Relaxed structures: InGa2AlAs4

A uniaxial stress strained InGa2AlAs4 along [100]. Positive strain is tensile. Indices refer to the conventional cell of the ordered crystal (Pm). On the hexagonal axes of the simpler crystal in which Al and In aren't told apart, [100] is of the type <10-10>. The atoms and the rest of the lattice relaxed, so that the only stress is the imposed one.

InGa2AlAs4 (Pm), -1.5% uniaxial strain along [100], relaxed in r2SCAN (VASP):
{"group": "Pm", "cell": {"a": 6.966, "b": 4.109, "c": 7.074, "beta": 108.72}, "sites": [["Al", "1a", 0.0017, 0, 0.9998], ["As", "1a", 0.1238, 0, 0.3737], ["As", "1a", 0.6352, 0, 0.864], ["As", "1b", 0.1086, 0.5, 0.87], ["As", "1b", 0.6287, 0.5, 0.3892], ["Ga", "1a", 0.5002, 0, 0.5007], ["Ga", "1b", 0.0011, 0.5, 0.5012], ["In", "1b", 0.5007, 0.5, 0.0014]]}

InGa2AlAs4 (Pm), -1.5% uniaxial strain along [100], relaxed in PBEsol (GPAW):
{"group": "Pm", "cell": {"a": 6.97, "b": 4.115, "c": 7.077, "beta": 108.69}, "sites": [["Al", "1a", 0.0021, 0, 0.0007], ["As", "1a", 0.1237, 0, 0.3739], ["As", "1a", 0.6347, 0, 0.8649], ["As", "1b", 0.1092, 0.5, 0.8708], ["As", "1b", 0.6282, 0.5, 0.3875], ["Ga", "1a", 0.5002, 0, 0.5002], ["Ga", "1b", 0.0013, 0.5, 0.5013], ["In", "1b", 0.5005, 0.5, 0.0008]]}

InGa2AlAs4 (Pm), -0.75% uniaxial strain along [100], relaxed in r2SCAN (VASP):
{"group": "Pm", "cell": {"a": 7.019, "b": 4.099, "c": 7.079, "beta": 109.05}, "sites": [["Al", "1a", 0.0012, 0, 0], ["As", "1a", 0.1244, 0, 0.3744], ["As", "1a", 0.6358, 0, 0.8643], ["As", "1b", 0.1089, 0.5, 0.8705], ["As", "1b", 0.6291, 0.5, 0.3889], ["Ga", "1a", 0.5003, 0, 0.5004], ["Ga", "1b", 0.0006, 0.5, 0.5011], ["In", "1b", 0.4997, 0.5, 0.0004]]}

InGa2AlAs4 (Pm), -0.75% uniaxial strain along [100], relaxed in PBEsol (GPAW):
{"group": "Pm", "cell": {"a": 7.023, "b": 4.103, "c": 7.082, "beta": 109.03}, "sites": [["Al", "1a", 0.0016, 0, 0.0005], ["As", "1a", 0.1242, 0, 0.3741], ["As", "1a", 0.6352, 0, 0.8654], ["As", "1b", 0.1099, 0.5, 0.8709], ["As", "1b", 0.6287, 0.5, 0.3877], ["Ga", "1a", 0.5, 0, 0.5001], ["Ga", "1b", 0.0008, 0.5, 0.5009], ["In", "1b", 0.4997, 0.5, 0.0004]]}

InGa2AlAs4 (Pm), +0.75% uniaxial strain along [100], relaxed in r2SCAN (VASP):
{"group": "Pm", "cell": {"a": 7.089, "b": 4.08, "c": 7.125, "beta": 109.69}, "sites": [["Al", "1a", 0.9995, 0, 0.0001], ["As", "1a", 0.3749, 0, 0.1253], ["As", "1a", 0.8652, 0, 0.6366], ["As", "1b", 0.3892, 0.5, 0.6299], ["As", "1b", 0.8709, 0.5, 0.1099], ["Ga", "1a", 0.5002, 0, 0.5], ["Ga", "1b", 0.5005, 0.5, 0.9999], ["In", "1b", 0.9995, 0.5, 0.4983]]}

InGa2AlAs4 (Pm), +0.75% uniaxial strain along [100], relaxed in PBEsol (GPAW):
{"group": "Pm", "cell": {"a": 7.091, "b": 4.083, "c": 7.129, "beta": 109.68}, "sites": [["Al", "1a", 0.0001, 0, 0.0005], ["As", "1a", 0.3748, 0, 0.1252], ["As", "1a", 0.8663, 0, 0.6361], ["As", "1b", 0.388, 0.5, 0.6295], ["As", "1b", 0.8714, 0.5, 0.111], ["Ga", "1a", 0.4997, 0, 0.4995], ["Ga", "1b", 0.5002, 0.5, 0.9998], ["In", "1b", 0.9995, 0.5, 0.4983]]}

InGa2AlAs4 (Pm), +1.5% uniaxial strain along [100], relaxed in r2SCAN (VASP):
{"group": "Pm", "cell": {"a": 7.092, "b": 4.071, "c": 7.178, "beta": 109.99}, "sites": [["Al", "1a", 0.9995, 0, 0.9998], ["As", "1a", 0.3752, 0, 0.1257], ["As", "1a", 0.8657, 0, 0.6372], ["As", "1b", 0.3893, 0.5, 0.6301], ["As", "1b", 0.8712, 0.5, 0.1105], ["Ga", "1a", 0.5001, 0, 0.4998], ["Ga", "1b", 0.5001, 0.5, 0.9992], ["In", "1b", 0.9989, 0.5, 0.4976]]}

InGa2AlAs4 (Pm), +1.5% uniaxial strain along [100], relaxed in PBEsol (GPAW):
{"group": "Pm", "cell": {"a": 7.094, "b": 4.074, "c": 7.182, "beta": 109.99}, "sites": [["Al", "1a", 0.9998, 0, 0], ["As", "1a", 0.3752, 0, 0.1257], ["As", "1a", 0.8667, 0, 0.6365], ["As", "1b", 0.3882, 0.5, 0.6299], ["As", "1b", 0.8717, 0.5, 0.1115], ["Ga", "1a", 0.4996, 0, 0.4993], ["Ga", "1b", 0.4999, 0.5, 0.9994], ["In", "1b", 0.9989, 0.5, 0.4976]]}

InGa2AlAs4 (Pm), +1.5% uniaxial strain along [100], other dimensions held, relaxed in r2SCAN (VASP):
{"group": "Pm", "cell": {"a": 7.1, "b": 4.085, "c": 7.178, "beta": 109.72}, "sites": [["Al", "1a", 0.9993, 0, 0.9996], ["As", "1a", 0.375, 0, 0.1256], ["As", "1a", 0.8656, 0, 0.637], ["As", "1b", 0.3893, 0.5, 0.6302], ["As", "1b", 0.8711, 0.5, 0.1105], ["Ga", "1a", 0.5002, 0, 0.4999], ["Ga", "1b", 0.5002, 0.5, 0.9994], ["In", "1b", 0.9992, 0.5, 0.4978]]}

InGa2AlAs4 (Pm), +1.5% uniaxial strain along [100], other dimensions held, relaxed in PBEsol (GPAW):
{"group": "Pm", "cell": {"a": 7.098, "b": 4.092, "c": 7.182, "beta": 109.64}, "sites": [["Al", "1a", 0.9997, 0, 0.9999], ["As", "1a", 0.375, 0, 0.1257], ["As", "1a", 0.8667, 0, 0.6364], ["As", "1b", 0.3882, 0.5, 0.63], ["As", "1b", 0.8717, 0.5, 0.1115], ["Ga", "1a", 0.4997, 0, 0.4995], ["Ga", "1b", 0.5, 0.5, 0.9995], ["In", "1b", 0.9991, 0.5, 0.4976]]}
